Computed properties of La2TbAg (P4/mmm)

La2TbAg was derived from La2YAg (I4/mmm) by replacing Y by Dy, then replacing Dy by Tb, then relaxing it anew from a structure of space group P4/mmm.

We optimised the atoms and lattice with plane-wave PBEsol, keeping the symmetry. We then ran the hybrid HSE06 on the result. For comparison we relaxed it with the machine-learned potential MACE-MPA-0.

Computing times, on virtual CPUs of a shared Intel Xeon server
Method | k-points | One run
PBEsol | 10×10×5 | 45 s on 8 CPUs
HSE06 | 8×8×4 | 7.8 min on 16 CPUs
HSE03 | 8×8×4 | 7.4 min on 16 CPUs
MACE-MPA-0 | n/a | under 1 s on 1 CPU
One run is the wall time to compute the 4-atom cell from scratch, at fixed geometry with those k-points, plus any analysis of its bands, orbitals and charges, which differs between methods.

PBEsol: Without U the 4f levels lie too near the Fermi level. HSE06: An open 4f shell can settle in one of several states, which need not be the lowest. The Fermi velocity is from interpolated bands, which at times puts it 10 to 20% too low. HSE06 tends to make a metal's bands too wide and its moments too large, so a GGA is often nearer to measurement. The density of states is a broadened average over interpolated bands, and can be 20% or more from the value at the Fermi level itself. Bulk La2TbAg (P4/mmm) was computed with parallel spins. At its relaxed geometry under PBEsol, the lower of two antiparallel starts ends within 15 meV per magnetic atom, so the true order is left open.

The crystal is tetragonal, P4/mmm (No. 123), with a = 3.715 Å, c = 8.418 Å. Its sites are Tb 1c (1/2, 1/2, 0); Ag 1d (1/2, 1/2, 1/2); La 2g (0, 0, 0.277).

Formation energy (eV/atom): PBEsol gives −0.086, MACE-MPA-0 gives −0.108
Spin moment per atom (μB): PBEsol gives 1.60, HSE06 gives 1.99
Volume per atom (Å³): PBEsol gives 29.05, MACE-MPA-0 gives 31.62
Bulk modulus (GPa): MACE-MPA-0 gives 36
Density of states at E_F (states/eV per atom): PBEsol gives 2.68, HSE06 gives 0.88
Mean Fermi velocity (10⁵ m/s): PBEsol gives 1.3

It has no band gap in PBEsol, and the states at the Fermi level are mainly Tb f and La d. It has none in HSE06 or HSE03 either.

At 0 K, MACE-MPA-0 finds a vibration that is very soft or unstable. In PBEsol another structure, of space group I4/mmm, lies 22 meV/atom lower.